Relaxed structures: Bi4Sb2Se4Te5

In Bi4Sb2Se4Te5, one Sb atom in 4 (next to 4 Se and 2 Te) was replaced by Si, P or Pb. All runs used one cell of 30 atoms, in which the atoms and the lattice relaxed.

Bi4Sb2Se4Te5 (P1), relaxed in r2SCAN+D3(BJ) (our DFT code):
30
Lattice="-0.0026 -8.4933 -0.003 10.3159 -2.1203 0.087 1.3844 2.1276 10.9398" pbc="T T T"
Te 10.201 -6.367 0.131
Te 10.203 -2.12 0.132
Te 3.904 -6.369 0.761
Te 3.905 -2.122 0.763
Bi 8.374 -8.491 1.639
Bi 8.376 -4.244 1.641
Bi 2.336 -4.246 2.244
Bi 2.337 0.001 2.245
Se 7.095 -6.368 3.197
Se 7.096 -2.121 3.199
Te 10.667 -8.487 3.757
Te 10.668 -4.241 3.758
Se 4.056 -4.244 4.486
Se 4.057 0.002 4.487
Sb 8.881 -6.367 5.226
Sb 8.882 -2.12 5.227
Bi 2.66 -6.368 5.857
Bi 2.661 -2.121 5.858
Se 7.616 -8.485 6.577
Se 7.618 -4.239 6.579
Se 0.98 -4.244 7.285
Se 0.981 0.003 7.287
Te 4.812 -6.367 7.983
Te 4.813 -2.121 7.984
Sb 9.478 -8.486 8.663
Sb 9.48 -4.24 8.665
Bi 3.202 -4.244 9.401
Bi 3.204 0.002 9.402
Te 7.928 -6.363 10.035
Te 7.929 -2.116 10.037

Bi4Sb2Se4Te5 (P1), relaxed in rVV10 (our DFT code):
30
Lattice="-0.0009 -8.6886 -0.003 10.1973 -2.171 0.113 1.3935 2.1762 11.1935" pbc="T T T"
Te 10.092 -6.515 0.166
Te 10.092 -2.171 0.167
Te 3.949 -6.516 0.794
Te 3.95 -2.171 0.795
Bi 8.216 -8.688 1.708
Bi 8.217 -4.344 1.71
Bi 2.369 -4.344 2.308
Bi 2.37 0 2.309
Se 6.892 -6.516 3.263
Se 6.892 -2.171 3.265
Te 10.55 -8.684 3.877
Te 10.55 -4.34 3.878
Se 4.147 -4.342 4.595
Se 4.147 0.002 4.596
Sb 8.728 -6.516 5.364
Sb 8.728 -2.171 5.366
Bi 2.718 -6.514 5.977
Bi 2.718 -2.169 5.979
Se 7.44 -8.683 6.753
Se 7.44 -4.338 6.754
Se 0.983 -4.342 7.436
Se 0.984 0.003 7.438
Te 4.867 -6.513 8.176
Te 4.868 -2.169 8.178
Sb 9.358 -8.685 8.882
Sb 9.359 -4.34 8.884
Bi 3.227 -4.341 9.62
Bi 3.228 0.003 9.622
Te 7.787 -6.511 10.306
Te 7.787 -2.167 10.308

Bi4Sb2Se4Te5 (P1), relaxed in r2SCAN+rVV10 (our DFT code):
30
Lattice="-0.0024 -8.4986 -0.0027 10.3184 -2.1218 0.0863 1.3839 2.1286 10.9433" pbc="T T T"
Te 10.205 -6.371 0.129
Te 10.206 -2.122 0.13
Te 3.908 -6.373 0.763
Te 3.909 -2.124 0.765
Bi 8.375 -8.496 1.639
Bi 8.376 -4.247 1.64
Bi 2.336 -4.249 2.245
Bi 2.337 0.001 2.247
Se 7.091 -6.372 3.196
Se 7.092 -2.123 3.197
Te 10.671 -8.493 3.757
Te 10.672 -4.244 3.758
Se 4.06 -4.247 4.488
Se 4.061 0.002 4.49
Sb 8.882 -6.371 5.226
Sb 8.883 -2.121 5.228
Bi 2.66 -6.372 5.859
Bi 2.662 -2.123 5.861
Se 7.613 -8.491 6.578
Se 7.615 -4.242 6.579
Se 0.979 -4.247 7.288
Se 0.98 0.003 7.289
Te 4.817 -6.372 7.985
Te 4.818 -2.122 7.986
Sb 9.481 -8.493 8.666
Sb 9.482 -4.243 8.668
Bi 3.205 -4.247 9.405
Bi 3.206 0.002 9.406
Te 7.925 -6.367 10.039
Te 7.927 -2.118 10.041

Bi4Sb2Se4Te5 (P1), relaxed in HSE06+D3(BJ) (our DFT code):
30
Lattice="-0.0005 -8.3637 -0.0006 9.8577 -2.0903 0.1001 1.337 2.0918 10.7821" pbc="T T T"
Te 9.75 -6.272 0.14
Te 9.751 -2.09 0.141
Te 3.854 -6.272 0.756
Te 3.854 -2.091 0.756
Bi 7.933 -8.363 1.639
Bi 7.933 -4.181 1.639
Bi 2.284 -4.182 2.22
Bi 2.284 0 2.22
Se 6.646 -6.272 3.157
Se 6.646 -2.09 3.158
Te 10.196 -8.363 3.723
Te 10.196 -4.181 3.724
Se 4.011 -4.182 4.431
Se 4.011 0 4.431
Sb 8.442 -6.272 5.174
Sb 8.442 -2.09 5.174
Bi 2.607 -6.272 5.773
Bi 2.608 -2.09 5.773
Se 7.169 -8.362 6.49
Se 7.169 -4.181 6.491
Se 0.916 -4.183 7.165
Se 0.917 -0.001 7.165
Te 4.74 -6.272 7.866
Te 4.74 -2.09 7.866
Sb 9.038 -8.362 8.545
Sb 9.038 -4.18 8.545
Bi 3.133 -4.181 9.276
Bi 3.133 0.001 9.277
Te 7.496 -6.272 9.913
Te 7.496 -2.09 9.913

Bi4Sb2Se4Te5 (P1), relaxed in LDA (CP2K):
30
Lattice="-0.0021 -8.4487 -0.0049 9.8712 -2.1096 0.1119 1.352 2.1189 10.8881" pbc="T T T"
Te 9.771 -6.334 0.149
Te 9.772 -2.109 0.151
Te 3.852 -6.336 0.767
Te 3.853 -2.112 0.77
Bi 7.941 -8.446 1.669
Bi 7.942 -4.222 1.671
Bi 2.276 -4.223 2.239
Bi 2.277 0.001 2.242
Se 6.64 -6.334 3.173
Se 6.641 -2.109 3.176
Te 10.207 -8.441 3.78
Te 10.208 -4.217 3.782
Se 4.032 -4.223 4.47
Se 4.033 0.002 4.473
Sb 8.474 -6.332 5.24
Sb 8.475 -2.108 5.242
Bi 2.634 -6.332 5.818
Bi 2.635 -2.107 5.821
Se 7.176 -8.438 6.575
Se 7.177 -4.214 6.577
Se 0.913 -4.223 7.218
Se 0.914 0.001 7.22
Te 4.76 -6.332 7.939
Te 4.761 -2.107 7.942
Sb 9.078 -8.439 8.632
Sb 9.079 -4.215 8.634
Bi 3.145 -4.22 9.361
Bi 3.147 0.005 9.364
Te 7.51 -6.327 10.027
Te 7.511 -2.103 10.029

Si substituting for Sb (next to 4 Se and 2 Te) in Bi4Sb2Se4Te5 (P1), 1 in 4, relaxed in r2SCAN+D3(BJ) (our DFT code):
30
Lattice="-0.0158 -8.4439 -0.001 10.2918 -2.0928 0.1621 1.4703 2.1148 10.844" pbc="T T T"
Te 10.137 -6.322 0.196
Te 10.166 -2.087 0.205
Te 3.883 -6.294 0.781
Te 3.9 -2.15 0.79
Bi 8.314 -8.436 1.698
Bi 8.377 -4.192 1.768
Bi 2.43 -0.017 2.208
Bi 2.167 -4.195 2.299
Se 7.101 -6.318 3.271
Se 7.099 -2.096 3.392
Te 10.569 -8.495 3.869
Te 10.61 -4.113 3.925
Se 4.079 -4.225 4.405
Se 4.139 -0.005 4.421
Sb 8.971 -6.375 5.205
Si 8.624 -2.094 5.216
Bi 2.726 -6.321 5.797
Bi 2.743 -2.127 5.817
Se 7.695 -3.894 6.497
Se 7.743 -0.239 6.48
Se 1.067 -4.225 7.215
Se 1.093 0.004 7.253
Te 4.913 -6.351 7.87
Te 4.906 -2.11 7.93
Sb 9.57 -8.466 8.645
Sb 9.5 -4.12 8.597
Bi 3.313 -4.231 9.326
Bi 3.25 -0.006 9.302
Te 7.953 -6.305 9.948
Te 8.001 -2.065 10.069

Si substituting for Sb (next to 4 Se and 2 Te) in Bi4Sb2Se4Te5 (P1), 1 in 4, relaxed in rVV10 (our DFT code):
30
Lattice="-0.0144 -8.6264 0.0014 10.2154 -2.1396 0.1782 1.4713 2.1572 11.0967" pbc="T T T"
Te 10.068 -6.459 0.22
Te 10.094 -2.132 0.231
Te 3.937 -6.439 0.807
Te 3.959 -2.188 0.821
Bi 8.2 -8.622 1.767
Bi 8.256 -4.284 1.817
Bi 2.44 -8.641 2.269
Bi 2.209 -4.285 2.362
Se 6.933 -6.452 3.323
Se 6.935 -2.141 3.464
Te 10.51 -8.663 3.971
Te 10.542 -4.215 4.023
Se 4.164 -4.319 4.518
Se 4.216 -0.003 4.535
Sb 8.849 -6.499 5.333
Si 8.501 -2.144 5.34
Bi 2.778 -6.462 5.923
Bi 2.791 -2.171 5.946
Se 7.593 -0.23 6.64
Se 7.547 -4.008 6.65
Se 1.049 -4.316 7.372
Se 1.109 -0.002 7.422
Te 4.98 -6.493 8.057
Te 4.954 -2.159 8.134
Sb 9.414 -4.23 8.809
Sb 9.47 -8.653 8.852
Bi 3.337 -4.331 9.548
Bi 3.273 -0.004 9.526
Te 7.844 -6.45 10.224
Te 7.885 -2.121 10.323

Si substituting for Sb (next to 4 Se and 2 Te) in Bi4Sb2Se4Te5 (P1), 1 in 4, relaxed in r2SCAN+rVV10 (our DFT code):
30
Lattice="-0.0163 -8.4463 -0.001 10.291 -2.0928 0.1606 1.4686 2.1155 10.8501" pbc="T T T"
Te 10.138 -6.323 0.194
Te 10.168 -2.086 0.203
Te 3.884 -6.295 0.784
Te 3.899 -2.152 0.791
Bi 8.311 -8.437 1.699
Bi 8.374 -4.192 1.766
Bi 2.425 -0.016 2.21
Bi 2.164 -4.197 2.301
Se 7.093 -6.318 3.27
Se 7.098 -2.095 3.391
Te 10.566 -8.5 3.873
Te 10.606 -4.109 3.929
Se 4.082 -4.226 4.406
Se 4.141 -0.005 4.424
Sb 8.964 -6.373 5.211
Si 8.637 -2.095 5.211
Bi 2.727 -6.323 5.801
Bi 2.745 -2.127 5.82
Se 7.692 -3.896 6.498
Se 7.74 -0.239 6.481
Se 1.063 -4.227 7.22
Se 1.088 0.003 7.254
Te 4.917 -6.353 7.874
Te 4.909 -2.11 7.934
Sb 9.566 -8.469 8.645
Sb 9.497 -4.122 8.601
Bi 3.313 -4.232 9.331
Bi 3.25 -0.005 9.308
Te 7.945 -6.307 9.955
Te 7.994 -2.065 10.073

Si substituting for Sb (next to 4 Se and 2 Te) in Bi4Sb2Se4Te5 (P1), 1 in 4, relaxed in HSE06+D3(BJ) (our DFT code):
30
Lattice="0.0027 -8.291 -0.0006 9.8666 -2.0767 0.1495 1.3938 2.0729 10.6753" pbc="T T T"
Te 9.738 -6.23 0.173
Te 9.75 -2.07 0.19
Te 3.846 -6.18 0.778
Te 3.839 -2.11 0.773
Bi 7.922 -8.309 1.679
Bi 7.965 -4.138 1.725
Bi 2.337 -8.302 2.179
Bi 2.127 -4.136 2.265
Se 6.674 -6.223 3.202
Se 6.727 -2.082 3.345
Te 10.133 -8.396 3.825
Te 10.16 -4.049 3.859
Se 4.037 -4.143 4.346
Se 4.075 0 4.361
Sb 8.537 -6.248 5.138
Si 8.309 -2.07 5.135
Bi 2.676 -6.209 5.702
Bi 2.682 -2.081 5.721
Se 7.296 -3.89 6.372
Se 7.302 -0.253 6.374
Se 0.981 -4.146 7.095
Se 0.972 0.002 7.085
Te 4.849 -6.224 7.73
Te 4.813 -2.063 7.809
Sb 9.083 -4.093 8.448
Sb 9.12 -8.342 8.473
Bi 3.223 -4.153 9.184
Bi 3.157 0.007 9.157
Te 7.533 -6.223 9.815
Te 7.558 -2.069 9.901

Si substituting for Sb (next to 4 Se and 2 Te) in Bi4Sb2Se4Te5 (P1), 1 in 4, relaxed in LDA (CP2K):
30
Lattice="-0.0157 -8.3757 0.0009 9.8949 -2.0753 0.1829 1.436 2.0953 10.7888" pbc="T T T"
Te 9.748 -6.27 0.214
Te 9.784 -2.066 0.222
Te 3.828 -6.251 0.781
Te 3.826 -2.129 0.777
Bi 7.93 -8.366 1.751
Bi 7.987 -4.159 1.781
Bi 2.316 -8.383 2.199
Bi 2.11 -4.163 2.291
Se 6.68 -6.257 3.252
Se 6.751 -2.075 3.419
Te 10.166 -8.441 3.901
Te 10.193 -4.061 3.945
Se 4.051 -4.192 4.379
Se 4.105 -0.007 4.397
Sb 8.572 -6.285 5.241
Si 8.364 -2.073 5.209
Bi 2.699 -6.278 5.757
Bi 2.715 -2.104 5.779
Se 7.329 -3.885 6.474
Se 7.365 -0.227 6.473
Se 0.984 -4.193 7.153
Se 1.013 -0.003 7.164
Te 4.874 -6.309 7.826
Te 4.86 -2.095 7.885
Sb 9.187 -8.395 8.602
Sb 9.147 -4.115 8.575
Bi 3.254 -4.201 9.274
Bi 3.178 -0.009 9.253
Te 7.566 -6.264 9.966
Te 7.613 -2.06 10.044

P substituting for Sb (next to 4 Se and 2 Te) in Bi4Sb2Se4Te5 (P1), 1 in 4, relaxed in r2SCAN+D3(BJ) (our DFT code):
30
Lattice="0.0079 -8.4813 -0.0008 10.3519 -2.1294 0.1211 1.426 2.1201 10.8357" pbc="T T T"
Te 10.169 -6.376 0.152
Te 10.219 -2.122 0.16
Te 3.92 -6.334 0.769
Te 3.934 -2.149 0.793
Bi 8.397 -8.497 1.656
Bi 8.448 -4.24 1.732
Bi 2.453 -0.023 2.196
Bi 2.216 -4.224 2.283
Se 7.177 -6.378 3.206
Se 7.16 -2.138 3.454
Te 10.657 -8.514 3.775
Te 10.704 -4.234 3.835
Se 4.077 -4.248 4.411
Se 4.117 0.005 4.429
Sb 9.075 -6.425 5.121
P 8.606 -2.122 5.286
Bi 2.702 -6.347 5.791
Bi 2.724 -2.136 5.815
Se 7.675 -3.941 6.432
Se 7.697 -0.285 6.426
Se 1.055 -4.242 7.2
Se 1.086 -0.003 7.253
Te 4.874 -6.366 7.873
Te 4.878 -2.111 7.936
Sb 9.535 -4.173 8.547
Sb 9.606 -8.536 8.601
Bi 3.29 -4.243 9.326
Bi 3.217 -0.001 9.29
Te 8.004 -6.368 9.865
Te 8.027 -2.115 10.013

P substituting for Sb (next to 4 Se and 2 Te) in Bi4Sb2Se4Te5 (P1), 1 in 4, relaxed in rVV10 (our DFT code):
30
Lattice="0.0073 -8.659 0.0004 10.2393 -2.1734 0.1384 1.4254 2.1631 11.0899" pbc="T T T"
Te 10.065 -6.51 0.175
Te 10.117 -2.165 0.183
Te 3.97 -6.466 0.804
Te 3.985 -2.196 0.829
Bi 8.239 -8.675 1.721
Bi 8.292 -4.329 1.782
Bi 2.483 -8.679 2.258
Bi 2.241 -4.315 2.351
Se 6.973 -6.507 3.26
Se 6.971 -2.18 3.525
Te 10.548 -8.691 3.884
Te 10.588 -4.317 3.94
Se 4.153 -4.34 4.525
Se 4.19 0.007 4.544
Sb 8.919 -6.546 5.254
P 8.46 -2.166 5.401
Bi 2.742 -6.484 5.917
Bi 2.768 -2.18 5.943
Se 7.51 -4.046 6.574
Se 7.525 -0.28 6.58
Se 1.034 -4.33 7.356
Se 1.082 -0.004 7.418
Te 4.933 -6.501 8.056
Te 4.925 -2.158 8.131
Sb 9.478 -8.713 8.818
Sb 9.413 -4.275 8.767
Bi 3.316 -4.336 9.55
Bi 3.239 0 9.511
Te 7.853 -6.504 10.15
Te 7.877 -2.162 10.271

P substituting for Sb (next to 4 Se and 2 Te) in Bi4Sb2Se4Te5 (P1), 1 in 4, relaxed in r2SCAN+rVV10 (our DFT code):
30
Lattice="0.008 -8.4842 -0.0009 10.3547 -2.1301 0.1196 1.4246 2.1209 10.8397" pbc="T T T"
Te 10.175 -6.379 0.149
Te 10.225 -2.122 0.158
Te 3.923 -6.336 0.771
Te 3.935 -2.151 0.793
Bi 8.398 -8.5 1.655
Bi 8.45 -4.242 1.729
Bi 2.451 -0.022 2.197
Bi 2.214 -4.226 2.284
Se 7.174 -6.38 3.204
Se 7.158 -2.139 3.45
Te 10.66 -8.519 3.776
Te 10.707 -4.232 3.835
Se 4.08 -4.249 4.412
Se 4.12 0.005 4.432
Sb 9.076 -6.426 5.123
P 8.608 -2.123 5.285
Bi 2.702 -6.35 5.794
Bi 2.727 -2.136 5.817
Se 7.672 -3.944 6.432
Se 7.694 -0.283 6.428
Se 1.054 -4.244 7.203
Se 1.083 -0.003 7.254
Te 4.879 -6.368 7.875
Te 4.882 -2.111 7.938
Sb 9.537 -4.176 8.549
Sb 9.608 -8.54 8.602
Bi 3.292 -4.245 9.329
Bi 3.217 -0.001 9.294
Te 8.002 -6.371 9.87
Te 8.026 -2.116 10.016

P substituting for Sb (next to 4 Se and 2 Te) in Bi4Sb2Se4Te5 (P1), 1 in 4, relaxed in HSE06+D3(BJ) (our DFT code):
30
Lattice="0.0057 -8.3434 0.0018 9.8901 -2.0925 0.1326 1.3761 2.0827 10.6762" pbc="T T T"
Te 9.727 -6.271 0.154
Te 9.767 -2.084 0.171
Te 3.861 -6.226 0.778
Te 3.873 -2.119 0.792
Bi 7.953 -8.355 1.651
Bi 8.005 -4.172 1.713
Bi 2.373 -8.361 2.179
Bi 2.157 -4.16 2.258
Se 6.716 -6.267 3.166
Se 6.742 -2.098 3.401
Te 10.173 -8.4 3.755
Te 10.21 -4.135 3.807
Se 4.02 -4.181 4.358
Se 4.054 0.006 4.377
Sb 8.611 -6.307 5.078
P 8.203 -2.088 5.205
Bi 2.637 -6.249 5.707
Bi 2.663 -2.101 5.731
Se 7.251 -3.905 6.326
Se 7.266 -0.267 6.332
Se 0.984 -4.172 7.093
Se 1.002 -0.004 7.125
Te 4.811 -6.264 7.741
Te 4.792 -2.078 7.822
Sb 9.089 -4.119 8.423
Sb 9.146 -8.398 8.473
Bi 3.217 -4.18 9.195
Bi 3.147 0.001 9.161
Te 7.56 -6.264 9.769
Te 7.581 -2.087 9.873

P substituting for Sb (next to 4 Se and 2 Te) in Bi4Sb2Se4Te5 (P1), 1 in 4, relaxed in LDA (CP2K):
30
Lattice="0.0039 -8.4123 -0.0009 9.9073 -2.1076 0.1487 1.3952 2.1035 10.7896" pbc="T T T"
Te 9.74 -6.324 0.177
Te 9.799 -2.098 0.183
Te 3.854 -6.274 0.784
Te 3.849 -2.137 0.793
Bi 7.962 -8.422 1.704
Bi 8.02 -4.208 1.744
Bi 2.353 -8.423 2.195
Bi 2.138 -4.195 2.285
Se 6.71 -6.313 3.19
Se 6.766 -2.113 3.463
Te 10.191 -8.469 3.825
Te 10.225 -4.154 3.872
Se 4.039 -4.212 4.392
Se 4.079 0.003 4.414
Sb 8.622 -6.336 5.171
P 8.288 -2.098 5.263
Bi 2.666 -6.301 5.756
Bi 2.697 -2.115 5.779
Se 7.282 -3.941 6.412
Se 7.297 -0.257 6.425
Se 0.975 -4.208 7.146
Se 1.002 0 7.183
Te 4.827 -6.32 7.83
Te 4.833 -2.093 7.887
Sb 9.136 -4.159 8.537
Sb 9.192 -8.458 8.572
Bi 3.149 -0.004 9.248
Bi 3.237 -4.207 9.28
Te 7.575 -6.314 9.906
Te 7.604 -2.098 10.002

Pb substituting for Sb (next to 4 Se and 2 Te) in Bi4Sb2Se4Te5 (P1), 1 in 4, relaxed in r2SCAN+D3(BJ) (our DFT code):
30
Lattice="-0.064 -8.484 0.0257 10.2609 -2.0485 0.1253 1.429 2.0981 10.973" pbc="T T T"
Te 10.16 -6.288 0.157
Te 10.156 -2.047 0.168
Te 3.905 -2.151 0.715
Te 3.89 -6.392 0.757
Bi 8.263 -8.412 1.75
Bi 8.284 -4.117 1.699
Bi 2.345 -0.011 2.249
Bi 2.327 -4.25 2.252
Se 6.946 -2.021 3.02
Se 7.013 -6.267 3.313
Te 10.647 -8.402 3.801
Te 10.648 -4.186 3.772
Se 4.045 -4.264 4.505
Se 4.076 -0.044 4.493
Pb 8.823 -2.051 5.316
Sb 8.78 -6.294 5.358
Bi 2.636 -6.405 5.901
Bi 2.665 -2.152 5.86
Se 7.546 -4.333 6.75
Se 7.512 -8.238 6.766
Se 0.96 -4.263 7.33
Se 0.995 0.005 7.308
Te 4.778 -6.409 8.041
Te 4.819 -2.171 7.991
Sb 9.406 -8.408 8.761
Sb 9.438 -4.227 8.768
Bi 3.198 -4.256 9.471
Bi 3.218 -0.039 9.457
Te 7.891 -2.048 10.087
Te 7.882 -6.28 10.185

Pb substituting for Sb (next to 4 Se and 2 Te) in Bi4Sb2Se4Te5 (P1), 1 in 4, relaxed in rVV10 (our DFT code):
30
Lattice="-0.0555 -8.6661 0.0271 10.1989 -2.1022 0.1463 1.4372 2.1405 11.2226" pbc="T T T"
Te 10.098 -6.432 0.196
Te 10.099 -2.1 0.198
Te 3.949 -2.193 0.74
Te 3.941 -6.527 0.781
Bi 8.162 -8.604 1.813
Bi 8.18 -4.223 1.768
Bi 2.365 -4.339 2.321
Bi 2.383 -0.008 2.312
Se 6.8 -2.08 3.113
Se 6.86 -6.415 3.367
Te 10.596 -8.588 3.909
Te 10.597 -4.29 3.883
Se 4.149 -4.359 4.611
Se 4.178 -0.04 4.594
Pb 8.722 -2.107 5.445
Sb 8.673 -6.44 5.486
Bi 2.707 -6.542 6.022
Bi 2.731 -2.196 5.986
Se 7.386 -8.452 6.927
Se 7.417 -4.41 6.912
Se 0.978 -4.353 7.474
Se 1.015 -0.008 7.457
Te 4.842 -6.544 8.244
Te 4.888 -2.216 8.187
Sb 9.345 -8.611 8.974
Sb 9.375 -4.325 8.974
Bi 3.219 -4.344 9.687
Bi 3.237 -0.038 9.674
Te 7.798 -6.436 10.435
Te 7.808 -2.107 10.361

Pb substituting for Sb (next to 4 Se and 2 Te) in Bi4Sb2Se4Te5 (P1), 1 in 4, relaxed in r2SCAN+rVV10 (our DFT code):
30
Lattice="-0.0637 -8.4859 0.0257 10.2641 -2.0494 0.1231 1.4269 2.0985 10.9765" pbc="T T T"
Te 10.164 -6.289 0.156
Te 10.161 -2.048 0.166
Te 3.909 -2.151 0.716
Te 3.894 -6.394 0.758
Bi 8.264 -8.415 1.748
Bi 8.284 -4.119 1.698
Bi 2.345 -0.011 2.25
Bi 2.327 -4.251 2.253
Se 6.944 -2.022 3.021
Se 7.01 -6.269 3.31
Te 10.65 -8.403 3.8
Te 10.651 -4.188 3.771
Se 4.049 -4.265 4.507
Se 4.08 -0.044 4.494
Pb 8.826 -2.052 5.316
Sb 8.781 -6.296 5.357
Bi 2.637 -6.406 5.902
Bi 2.665 -2.152 5.862
Se 7.543 -4.332 6.749
Se 7.509 -8.242 6.765
Se 0.958 -4.264 7.33
Se 0.994 0.003 7.31
Te 4.782 -6.41 8.044
Te 4.822 -2.171 7.994
Sb 9.408 -8.411 8.761
Sb 9.439 -4.227 8.767
Bi 3.198 -4.257 9.475
Bi 3.217 -0.038 9.461
Te 7.889 -2.049 10.09
Te 7.879 -6.283 10.186

Pb substituting for Sb (next to 4 Se and 2 Te) in Bi4Sb2Se4Te5 (P1), 1 in 4, relaxed in HSE06+D3(BJ) (our DFT code):
30
Lattice="-0.0023 -8.3512 0.0029 9.8743 -2.0879 0.1193 1.36 2.0844 10.7994" pbc="T T T"
Te 9.793 -6.265 0.152
Te 9.771 -2.087 0.16
Te 3.888 -6.271 0.731
Te 3.867 -2.088 0.7
Bi 7.933 -8.372 1.699
Bi 7.923 -4.151 1.667
Bi 2.32 -4.176 2.215
Bi 2.295 -0.003 2.219
Se 6.561 -2.089 2.984
Se 6.661 -6.261 3.227
Te 10.277 -8.332 3.726
Te 10.258 -4.198 3.705
Se 4.046 -4.172 4.427
Se 4.042 -0.009 4.423
Pb 8.446 -2.093 5.228
Sb 8.436 -6.26 5.254
Bi 2.642 -6.271 5.775
Bi 2.628 -2.085 5.76
Se 7.163 -8.201 6.618
Se 7.172 -4.328 6.626
Se 0.939 -4.178 7.177
Se 0.951 -0.002 7.181
Te 4.739 -6.269 7.905
Te 4.758 -2.092 7.858
Sb 9.06 -8.33 8.587
Sb 9.088 -4.201 8.603
Bi 3.146 -4.166 9.309
Bi 3.133 -0.015 9.311
Te 7.524 -2.09 9.927
Te 7.536 -6.261 9.987

Pb substituting for Sb (next to 4 Se and 2 Te) in Bi4Sb2Se4Te5 (P1), 1 in 4, relaxed in LDA (CP2K):
30
Lattice="-0.0525 -8.4057 0.0242 9.8921 -2.0407 0.1373 1.389 2.0788 10.9034" pbc="T T T"
Te 9.787 -6.24 0.18
Te 9.794 -2.035 0.178
Te 3.856 -2.125 0.728
Te 3.84 -6.325 0.756
Bi 7.929 -4.107 1.717
Bi 7.907 -8.342 1.751
Bi 2.295 -0.007 2.24
Bi 2.258 -4.204 2.255
Se 6.578 -2.018 3.065
Se 6.63 -6.221 3.259
Te 10.254 -8.333 3.814
Te 10.261 -4.151 3.797
Se 4.036 -4.234 4.477
Se 4.068 -0.037 4.463
Sb 8.455 -6.247 5.325
Pb 8.449 -2.045 5.286
Bi 2.646 -2.128 5.824
Bi 2.624 -6.343 5.85
Se 7.151 -8.229 6.709
Se 7.173 -4.243 6.699
Se 0.907 -4.222 7.245
Se 0.961 -0.018 7.247
Te 4.751 -6.349 7.991
Te 4.784 -2.147 7.95
Sb 9.085 -8.358 8.7
Sb 9.108 -4.179 8.694
Bi 3.142 -4.22 9.409
Bi 3.15 -0.031 9.396
Te 7.533 -6.249 10.119
Te 7.544 -2.044 10.07
